Relaxed structures: In4Ga4As3Sb5

One point defect at a time was put into In4Ga4As3Sb5: Ga vacancy (site 2 of 4); Ga vacancy (site 3 of 4); Sb-on-Ga antisite (site 4 of 4). The perfect cell has 32 atoms. Its lattice was held, and the atoms relaxed.

In4Ga4As3Sb5 (P1), relaxed in r2SCAN+rVV10:
32
Lattice="8.6707 4.347 -0.0009 -0.0007 -8.6939 6.1579 0.0006 -8.6939 -6.1579" pbc="T T T"
Ga 4.211 -6.524 -6.086
Sb 6.523 -6.582 -4.729
As 2.129 -6.473 -4.735
In 2.146 -8.694 -3.295
In 2.094 -4.347 -3.141
In 6.529 -4.347 -3.082
In 6.609 -8.694 -2.903
As 0.093 -13.04 -1.411
Sb 4.289 -13.042 -1.425
Sb 0.078 -8.693 -1.428
Sb 4.25 -8.694 -1.439
As 0.093 -4.346 -1.411
Sb 4.289 -4.348 -1.425
Sb 4.25 0 -1.439
Ga 0.107 -15.115 -0.022
Ga 0.107 -10.965 -0.022
Ga 0.107 -6.421 -0.022
Ga 0.107 -2.271 -0.022
Ga 4.21 -10.865 0.071
Ga 4.21 -6.524 0.072
Ga 4.21 -2.171 0.071
As 2.128 -10.915 1.423
Sb 6.522 -10.806 1.428
Sb 6.522 -6.582 1.429
As 2.128 -6.473 1.423
As 2.128 -2.221 1.423
Sb 6.522 -2.112 1.428
In 2.145 -8.694 2.863
In 2.094 -4.347 3.017
In 6.528 -4.347 3.075
In 6.609 -8.694 3.255
Sb 0.078 -8.693 4.729

A neutral Ga vacancy (site 2 of 4) in In4Ga4As3Sb5 (P1), 32-atom cell, relaxed in r2SCAN:
31
Lattice="8.7168 4.3609 0.0007 -0.0001 -8.7205 6.1999 -0.0011 -8.7205 -6.2" pbc="T T T"
Ga 4.225 -6.54 -6.078
Sb 6.565 -6.603 -4.712
As 2.104 -6.521 -4.736
In 2.101 -4.253 -3.262
In 2.063 -8.749 -3.201
In 6.645 -4.339 -3.006
In 6.71 -8.761 -2.863
As 0.09 -4.352 -1.473
Sb 4.289 -4.354 -1.466
Sb 4.31 0.035 -1.477
Sb 4.285 -13.066 -1.416
Sb 4.287 -8.726 -1.434
As 0.087 -12.983 -1.31
Sb 0.038 -8.936 -1.181
Ga 0.128 -15.146 -0.118
Ga 0.102 -6.485 -0.09
Ga 0.102 -2.289 -0.024
Ga 4.242 -6.523 0.119
Ga 4.231 -2.163 0.069
Ga 4.24 -10.883 0.172
Sb 6.699 -6.514 1.199
As 2.046 -10.906 1.268
Sb 6.624 -10.855 1.447
As 2.119 -6.497 1.435
Sb 6.556 -2.128 1.439
As 2.129 -2.225 1.459
In 2.185 -8.783 2.836
In 2.013 -4.389 3.085
In 6.512 -4.439 3.07
In 6.672 -8.598 3.16
Sb 0.073 -8.753 4.713

A neutral Ga vacancy (site 2 of 4) in In4Ga4As3Sb5 (P1), 32-atom cell, relaxed in PBEsol:
31
Lattice="8.6807 4.3477 0.0004 -0.0001 -8.6947 6.1651 -0.0006 -8.6947 -6.1652" pbc="T T T"
Ga 4.195 -6.52 -6.047
Sb 6.533 -6.588 -4.687
As 2.081 -6.494 -4.706
In 2.033 -8.709 -3.175
In 2.097 -4.228 -3.244
In 6.644 -4.331 -2.985
In 6.691 -8.734 -2.839
As 0.089 -4.348 -1.471
Sb 4.285 -4.347 -1.459
Sb 4.285 0.027 -1.474
Sb 4.276 -13.027 -1.418
Sb 4.268 -8.69 -1.428
As 0.082 -12.871 -1.258
Sb 0.055 -8.971 -1.139
Ga 0.106 -15.074 -0.119
Ga 0.117 -6.49 -0.102
Ga 0.1 -2.281 -0.025
Ga 4.268 -6.502 0.15
Ga 4.225 -2.161 0.074
Ga 4.186 -10.843 0.168
Sb 6.766 -6.526 1.144
As 1.956 -10.877 1.219
Sb 6.572 -10.822 1.443
As 2.124 -6.475 1.436
Sb 6.547 -2.126 1.436
As 2.126 -2.213 1.459
In 2.17 -8.77 2.809
In 6.484 -4.458 3.024
In 6.633 -8.557 3.142
In 1.991 -4.366 3.081
Sb 0.065 -8.716 4.684

A neutral Ga vacancy (site 2 of 4) in In4Ga4As3Sb5 (P1), 32-atom cell, relaxed in r2SCAN+rVV10:
31
Lattice="8.6707 4.347 -0.0009 -0.0007 -8.6939 6.1579 0.0006 -8.6939 -6.1579" pbc="T T T"
Ga 4.198 -6.522 -6.034
Sb 6.53 -6.584 -4.68
As 2.085 -6.504 -4.697
In 2.045 -8.727 -3.178
In 2.087 -4.236 -3.247
In 6.624 -4.326 -2.983
In 6.682 -8.731 -2.835
As 0.092 -4.346 -1.462
Sb 4.269 -4.335 -1.462
Sb 4.287 0.037 -1.473
Sb 4.267 -13.029 -1.408
Sb 4.261 -8.696 -1.423
As 0.09 -12.914 -1.274
Sb 0.042 -8.941 -1.145
Ga 0.122 -15.092 -0.12
Ga 0.105 -6.477 -0.091
Ga 0.101 -2.285 -0.025
Ga 4.231 -6.498 0.118
Ga 4.213 -2.153 0.067
Ga 4.205 -10.851 0.17
As 2 -10.876 1.238
Sb 6.702 -6.498 1.16
Sb 6.582 -10.822 1.437
As 2.114 -6.474 1.429
Sb 6.527 -2.119 1.434
As 2.119 -2.219 1.45
In 2.171 -8.762 2.805
In 6.479 -4.437 3.037
In 6.64 -8.564 3.131
In 1.997 -4.372 3.07
Sb 0.073 -8.724 4.682

A neutral Ga vacancy (site 3 of 4) in In4Ga4As3Sb5 (P1), 32-atom cell, relaxed in r2SCAN:
31
Lattice="8.7168 4.3609 0.0007 -0.0001 -8.7205 6.1999 -0.0011 -8.7205 -6.2" pbc="T T T"
Ga 4.246 -6.546 -6.137
Sb 6.567 -6.6 -4.739
As 2.157 -6.496 -4.749
In 2.241 -8.676 -3.209
In 2.207 -4.352 -3.095
In 6.488 -4.387 -2.999
In 6.556 -8.747 -2.86
Sb 4.283 -13.071 -1.479
Sb 4.279 -0.005 -1.51
As 0.081 -13.095 -1.436
Sb 0.077 -8.721 -1.396
As 0.091 -4.343 -1.432
Sb 4.331 -8.443 -1.178
Sb 4.312 -4.616 -1.217
Ga 0.096 -15.187 -0.027
Ga 0.112 -11.03 0.036
Ga 4.26 -10.837 0.028
Ga 0.109 -6.415 0.046
Ga 0.135 -2.257 -0.015
Ga 4.213 -2.239 0.008
Sb 6.386 -6.66 1.169
As 2.26 -6.447 1.246
Sb 6.502 -2.123 1.441
As 2.188 -10.94 1.457
Sb 6.553 -10.877 1.476
As 2.17 -2.187 1.473
In 2.159 -8.61 2.788
In 6.502 -4.469 2.994
In 2.063 -4.436 2.96
In 6.67 -8.633 3.199
Sb 0.051 -8.737 4.684

A neutral Ga vacancy (site 3 of 4) in In4Ga4As3Sb5 (P1), 32-atom cell, relaxed in PBEsol:
31
Lattice="8.6807 4.3477 0.0004 -0.0001 -8.6947 6.1651 -0.0006 -8.6947 -6.1652" pbc="T T T"
Ga 4.229 -6.53 -6.116
Sb 6.537 -6.583 -4.716
As 2.15 -6.48 -4.721
In 2.249 -8.66 -3.185
In 2.224 -4.341 -3.07
In 6.44 -4.378 -2.972
In 6.497 -8.719 -2.836
Sb 4.268 -13.021 -1.474
Sb 4.265 -0.027 -1.505
As 0.065 -13.054 -1.434
Sb 0.073 -8.695 -1.392
As 0.098 -4.327 -1.437
Sb 4.284 -8.34 -1.15
Sb 4.289 -4.703 -1.159
Ga 0.086 -15.138 -0.016
Ga 4.231 -10.771 0.011
Ga 0.14 -6.391 0.049
Ga 0.143 -2.25 -0.01
Ga 4.207 -2.271 0
Ga 0.082 -10.994 0.051
Sb 6.302 -6.627 1.139
As 2.333 -6.422 1.194
As 2.173 -10.906 1.45
Sb 6.495 -2.115 1.432
Sb 6.507 -10.84 1.475
As 2.171 -2.192 1.471
In 2.16 -8.575 2.769
In 2.052 -4.442 2.944
In 6.487 -4.463 2.977
In 6.646 -8.578 3.168
Sb 0.056 -8.703 4.658

A neutral Ga vacancy (site 3 of 4) in In4Ga4As3Sb5 (P1), 32-atom cell, relaxed in r2SCAN+rVV10:
31
Lattice="8.6707 4.347 -0.0009 -0.0007 -8.6939 6.1579 0.0006 -8.6939 -6.1579" pbc="T T T"
Ga 4.227 -6.528 -6.098
Sb 6.536 -6.585 -4.707
As 2.146 -6.476 -4.716
In 2.236 -8.647 -3.185
In 2.204 -4.342 -3.069
In 6.45 -4.377 -2.977
In 6.51 -8.723 -2.833
Sb 4.261 -13.028 -1.467
Sb 4.254 -0.009 -1.504
As 0.081 -13.058 -1.429
Sb 0.078 -8.696 -1.381
As 0.093 -4.327 -1.423
Sb 4.293 -4.629 -1.185
Sb 4.302 -8.392 -1.147
Ga 0.093 -15.143 -0.028
Ga 0.104 -11.001 0.037
Ga 4.233 -10.796 0.026
Ga 0.117 -6.392 0.045
Ga 0.142 -2.248 -0.014
Ga 4.197 -2.239 0.002
Sb 6.322 -6.64 1.137
As 2.278 -6.424 1.217
Sb 6.474 -2.116 1.431
As 2.172 -10.909 1.452
Sb 6.514 -10.844 1.469
As 2.167 -2.178 1.469
In 2.149 -8.577 2.758
In 2.054 -4.426 2.934
In 6.464 -4.462 2.965
In 6.635 -8.597 3.17
Sb 0.05 -8.711 4.649

A neutral Sb-on-Ga antisite (site 4 of 4) in In4Ga4As3Sb5 (P1), 32-atom cell, relaxed in r2SCAN:
32
Lattice="8.7168 4.3609 0.0007 -0.0001 -8.7205 6.1999 -0.0011 -8.7205 -6.2" pbc="T T T"
Ga 4.325 -6.54 -6.149
Sb 6.61 -6.591 -4.802
As 2.394 -6.525 -4.626
In 2.212 -8.782 -3.269
In 6.54 -4.436 -3.055
In 2.138 -4.338 -3.128
In 6.586 -8.688 -2.973
As 0.071 -12.82 -1.591
Sb 0.084 -8.666 -1.463
Sb 4.278 0.011 -1.452
Sb 4.282 -13.083 -1.442
Sb 4.288 -8.75 -1.4
As 0.096 -4.387 -1.439
Sb 4.313 -4.376 -1.388
Sb 0.115 -15.111 0.007
Ga 0.057 -10.894 -0.036
Ga 0.107 -6.434 -0.023
Ga 0.16 -2.351 -0.013
Ga 4.129 -10.929 0.083
Ga 4.191 -6.56 0.095
Ga 4.294 -2.165 0.06
As 2.065 -10.957 1.428
Sb 6.524 -6.607 1.421
As 2.113 -6.503 1.449
As 2.206 -2.215 1.391
Sb 6.582 -2.12 1.454
Sb 6.319 -10.892 1.575
In 2.173 -8.733 2.877
In 2.13 -4.326 2.98
In 6.511 -4.375 3.075
In 6.636 -8.696 3.278
Sb 0.055 -8.887 4.683

A neutral Sb-on-Ga antisite (site 4 of 4) in In4Ga4As3Sb5 (P1), 32-atom cell, relaxed in PBEsol:
32
Lattice="8.6807 4.3477 0.0004 -0.0001 -8.6947 6.1651 -0.0006 -8.6947 -6.1652" pbc="T T T"
Ga 4.308 -6.522 -6.119
Sb 6.584 -6.581 -4.772
As 2.37 -6.497 -4.608
In 2.196 -8.754 -3.263
In 6.522 -4.421 -3.05
In 2.129 -4.32 -3.11
In 6.562 -8.667 -2.943
As 0.078 -12.798 -1.562
Sb 0.087 -8.646 -1.453
Sb 4.276 -13.043 -1.434
Sb 4.261 -8.717 -1.399
As 0.098 -4.373 -1.431
Sb 4.304 -4.363 -1.388
Sb 4.254 0.007 -1.446
Sb 0.105 -15.075 0.006
Ga 0.054 -10.862 -0.027
Ga 0.105 -6.417 -0.025
Ga 0.16 -2.349 -0.007
Ga 4.111 -10.891 0.075
Ga 4.17 -6.537 0.091
Ga 4.281 -2.162 0.058
As 2.059 -10.922 1.425
Sb 6.491 -6.591 1.411
As 2.102 -6.481 1.443
As 2.2 -2.215 1.388
Sb 6.556 -2.107 1.445
Sb 6.294 -10.845 1.566
In 2.163 -8.704 2.857
In 6.489 -4.361 3.049
In 2.126 -4.319 2.971
In 6.609 -8.661 3.268
Sb 0.056 -8.867 4.657

A neutral Sb-on-Ga antisite (site 4 of 4) in In4Ga4As3Sb5 (P1), 32-atom cell, relaxed in r2SCAN+rVV10:
32
Lattice="8.6707 4.347 -0.0009 -0.0007 -8.6939 6.1579 0.0006 -8.6939 -6.1579" pbc="T T T"
Ga 4.304 -6.521 -6.113
Sb 6.579 -6.58 -4.774
As 2.386 -6.505 -4.591
In 2.197 -8.76 -3.255
In 2.128 -4.323 -3.109
In 6.508 -4.431 -3.04
In 6.549 -8.663 -2.945
As 0.074 -12.768 -1.579
Sb 0.086 -8.635 -1.451
Sb 4.259 -13.042 -1.431
Sb 4.258 -8.723 -1.388
As 0.099 -4.375 -1.428
Sb 4.293 -4.364 -1.377
Sb 4.255 0.01 -1.447
Sb 0.119 -15.058 0.004
Ga 0.054 -10.853 -0.036
Ga 0.106 -6.412 -0.023
Ga 0.162 -2.349 -0.014
Ga 4.105 -10.896 0.083
Ga 4.164 -6.54 0.096
Ga 4.279 -2.157 0.055
As 2.051 -10.923 1.421
Sb 6.488 -6.589 1.409
As 2.097 -6.483 1.443
As 2.199 -2.211 1.377
Sb 6.55 -2.113 1.445
Sb 6.289 -10.862 1.561
In 2.156 -8.707 2.856
In 2.118 -4.312 2.957
In 6.476 -4.363 3.054
In 6.605 -8.671 3.253
Sb 0.053 -8.861 4.661
